Relaxed structures: Ni3Pb2S2

In Ni3Pb2S2, one Ni atom in 12 was replaced by Zn or Ga. All runs used one cell of 28 atoms, in which the atoms and the lattice relaxed.

Ni3Pb2S2 (R-3m), relaxed in optPBE-vdW (VASP):
{"group": "R-3m", "cell": {"a": 5.732, "c": 13.768}, "sites": [["Ni", "9d", 0, 0.5, 0.5], ["Pb", "3a", 0, 0, 0], ["Pb", "3b", 0, 0, 0.5], ["S", "6c", 0, 0, 0.2715]]}

Zn substituting for Ni in Ni3Pb2S2 (R-3m), 1 in 12, relaxed in r2SCAN (our DFT code):
{"group": "C2/m", "cell": {"a": 11.229, "b": 11.424, "c": 7.904, "beta": 90.62}, "sites": [["Ni", "2a", 0, 0, 0], ["Ni", "4f", 0.25, 0.25, 0.5], ["Ni", "8j", 0.1243, 0.126, 0.7479], ["Ni", "8j", 0.1256, 0.376, 0.7556], ["Pb", "4g", 0, 0.2407, 0], ["Pb", "4h", 0, 0.2504, 0.5], ["Pb", "4i", 0.2377, 0, 0.0031], ["Pb", "4i", 0.2462, 0, 0.4956], ["S", "4i", 0.0197, 0, 0.2746], ["S", "4i", 0.0208, 0.5, 0.2821], ["S", "8j", 0.2299, 0.2501, 0.2275], ["Zn", "2b", 0, 0.5, 0]]}

Zn substituting for Ni in Ni3Pb2S2 (R-3m), 1 in 12, relaxed in PBEsol (our DFT code):
{"group": "C2/m", "cell": {"a": 11.133, "b": 11.272, "c": 7.817, "beta": 90.24}, "sites": [["Ni", "2a", 0, 0, 0], ["Ni", "4f", 0.25, 0.25, 0.5], ["Ni", "8j", 0.1245, 0.1261, 0.7474], ["Ni", "8j", 0.1253, 0.3762, 0.756], ["Pb", "4g", 0, 0.2413, 0], ["Pb", "4h", 0, 0.2505, 0.5], ["Pb", "4i", 0.2388, 0, 0.0026], ["Pb", "4i", 0.246, 0, 0.4947], ["S", "4i", 0.0209, 0, 0.2764], ["S", "4i", 0.0226, 0.5, 0.2857], ["S", "8j", 0.2283, 0.2499, 0.2257], ["Zn", "2b", 0, 0.5, 0]]}

Zn substituting for Ni in Ni3Pb2S2 (R-3m), 1 in 12, relaxed in optPBE-vdW (VASP):
{"group": "C2/m", "cell": {"a": 11.395, "b": 11.623, "c": 8.026, "beta": 90.88}, "sites": [["Ni", "2a", 0, 0, 0], ["Ni", "4f", 0.25, 0.25, 0.5], ["Ni", "8j", 0.1248, 0.126, 0.7479], ["Ni", "8j", 0.1257, 0.3758, 0.7556], ["Pb", "4g", 0, 0.2404, 0], ["Pb", "4h", 0, 0.2503, 0.5], ["Pb", "4i", 0.2377, 0, 0.003], ["Pb", "4i", 0.2452, 0, 0.4945], ["S", "4i", 0.0189, 0, 0.2744], ["S", "4i", 0.02, 0.5, 0.282], ["S", "8j", 0.2302, 0.25, 0.2279], ["Zn", "2b", 0, 0.5, 0]]}

Zn substituting for Ni in Ni3Pb2S2 (R-3m), 1 in 12, relaxed in r2SCAN+rVV10 (our DFT code):
{"group": "C2/m", "cell": {"a": 11.156, "b": 11.326, "c": 7.852, "beta": 90.43}, "sites": [["Ni", "2a", 0, 0, 0], ["Ni", "4f", 0.25, 0.25, 0.5], ["Ni", "8j", 0.1244, 0.126, 0.7477], ["Ni", "8j", 0.1253, 0.3761, 0.756], ["Pb", "4g", 0, 0.2411, 0], ["Pb", "4h", 0, 0.2502, 0.5], ["Pb", "4i", 0.2384, 0, 0.0026], ["Pb", "4i", 0.2464, 0, 0.4953], ["S", "4i", 0.0212, 0, 0.2759], ["S", "4i", 0.0229, 0.5, 0.284], ["S", "8j", 0.2284, 0.2499, 0.2261], ["Zn", "2b", 0, 0.5, 0]]}

Zn substituting for Ni in Ni3Pb2S2 (R-3m), 1 in 12, relaxed in LDA (CP2K):
{"group": "C2/m", "cell": {"a": 10.967, "b": 11.081, "c": 7.697, "beta": 90.1}, "sites": [["Ni", "2a", 0, 0, 0], ["Ni", "4f", 0.25, 0.25, 0.5], ["Ni", "8j", 0.1243, 0.1264, 0.7468], ["Ni", "8j", 0.1254, 0.3764, 0.7554], ["Pb", "4g", 0, 0.2416, 0], ["Pb", "4h", 0, 0.2507, 0.5], ["Pb", "4i", 0.2388, 0, 0.0013], ["Pb", "4i", 0.2462, 0, 0.4949], ["S", "4i", 0.023, 0, 0.2782], ["S", "4i", 0.0249, 0.5, 0.288], ["S", "8j", 0.2263, 0.2499, 0.2238], ["Zn", "2b", 0, 0.5, 0]]}

Ga substituting for Ni in Ni3Pb2S2 (R-3m), 1 in 12, relaxed in r2SCAN (our DFT code):
{"group": "C2/m", "cell": {"a": 11.248, "b": 11.428, "c": 7.915, "beta": 90.45}, "sites": [["Ga", "2b", 0, 0.5, 0], ["Ni", "2a", 0, 0, 0], ["Ni", "4f", 0.25, 0.25, 0.5], ["Ni", "8j", 0.1248, 0.1259, 0.7481], ["Ni", "8j", 0.127, 0.3768, 0.7573], ["Pb", "4g", 0, 0.2403, 0], ["Pb", "4h", 0, 0.2492, 0.5], ["Pb", "4i", 0.238, 0, 0.0015], ["Pb", "4i", 0.2445, 0, 0.4941], ["S", "4i", 0.0184, 0.5, 0.2973], ["S", "4i", 0.0189, 0, 0.2748], ["S", "8j", 0.2296, 0.2503, 0.2277]]}

Ga substituting for Ni in Ni3Pb2S2 (R-3m), 1 in 12, relaxed in PBEsol (our DFT code):
{"group": "C2/m", "cell": {"a": 11.158, "b": 11.293, "c": 7.823, "beta": 90.24}, "sites": [["Ga", "2b", 0, 0.5, 0], ["Ni", "2a", 0, 0, 0], ["Ni", "4f", 0.25, 0.25, 0.5], ["Ni", "8j", 0.125, 0.1257, 0.7483], ["Ni", "8j", 0.1271, 0.3758, 0.7556], ["Pb", "4g", 0, 0.2407, 0], ["Pb", "4h", 0, 0.2487, 0.5], ["Pb", "4i", 0.2386, 0, 0.0029], ["Pb", "4i", 0.2448, 0, 0.4945], ["S", "4i", 0.0181, 0.5, 0.3029], ["S", "4i", 0.0202, 0, 0.2766], ["S", "8j", 0.2278, 0.2508, 0.2258]]}

Ga substituting for Ni in Ni3Pb2S2 (R-3m), 1 in 12, relaxed in optPBE-vdW (VASP):
{"group": "C2/m", "cell": {"a": 11.403, "b": 11.628, "c": 8.058, "beta": 91.09}, "sites": [["Ga", "2b", 0, 0.5, 0], ["Ni", "2a", 0, 0, 0], ["Ni", "4f", 0.25, 0.25, 0.5], ["Ni", "8j", 0.1254, 0.1255, 0.7494], ["Ni", "8j", 0.1276, 0.3747, 0.752], ["Pb", "4g", 0, 0.2406, 0], ["Pb", "4h", 0, 0.2481, 0.5], ["Pb", "4i", 0.2387, 0, 0.0041], ["Pb", "4i", 0.245, 0, 0.4956], ["S", "4i", 0.0152, 0.5, 0.3014], ["S", "4i", 0.0183, 0, 0.2738], ["S", "8j", 0.2291, 0.2512, 0.2285]]}

Ga substituting for Ni in Ni3Pb2S2 (R-3m), 1 in 12, relaxed in r2SCAN+rVV10 (our DFT code):
{"group": "C2/m", "cell": {"a": 11.178, "b": 11.334, "c": 7.862, "beta": 90.23}, "sites": [["Ga", "2b", 0, 0.5, 0], ["Ni", "2a", 0, 0, 0], ["Ni", "4f", 0.25, 0.25, 0.5], ["Ni", "8j", 0.1249, 0.1258, 0.7477], ["Ni", "8j", 0.1266, 0.3768, 0.7584], ["Pb", "4g", 0, 0.2404, 0], ["Pb", "4h", 0, 0.2492, 0.5], ["Pb", "4i", 0.2382, 0, 0.001], ["Pb", "4i", 0.2452, 0, 0.494], ["S", "4i", 0.0203, 0, 0.2763], ["S", "4i", 0.0205, 0.5, 0.2985], ["S", "8j", 0.2282, 0.2503, 0.2262]]}

Ga substituting for Ni in Ni3Pb2S2 (R-3m), 1 in 12, relaxed in LDA (CP2K):
{"group": "C2/m", "cell": {"a": 10.992, "b": 11.105, "c": 7.704, "beta": 90.28}, "sites": [["Ga", "2b", 0, 0.5, 0], ["Ni", "2a", 0, 0, 0], ["Ni", "4f", 0.25, 0.25, 0.5], ["Ni", "8j", 0.1249, 0.1253, 0.749], ["Ni", "8j", 0.128, 0.3745, 0.753], ["Pb", "4g", 0, 0.2411, 0], ["Pb", "4h", 0, 0.2478, 0.5], ["Pb", "4i", 0.2387, 0, 0.0043], ["Pb", "4i", 0.2454, 0, 0.4959], ["S", "4i", 0.0188, 0.5, 0.3039], ["S", "4i", 0.0225, 0, 0.2784], ["S", "8j", 0.2252, 0.2519, 0.224]]}
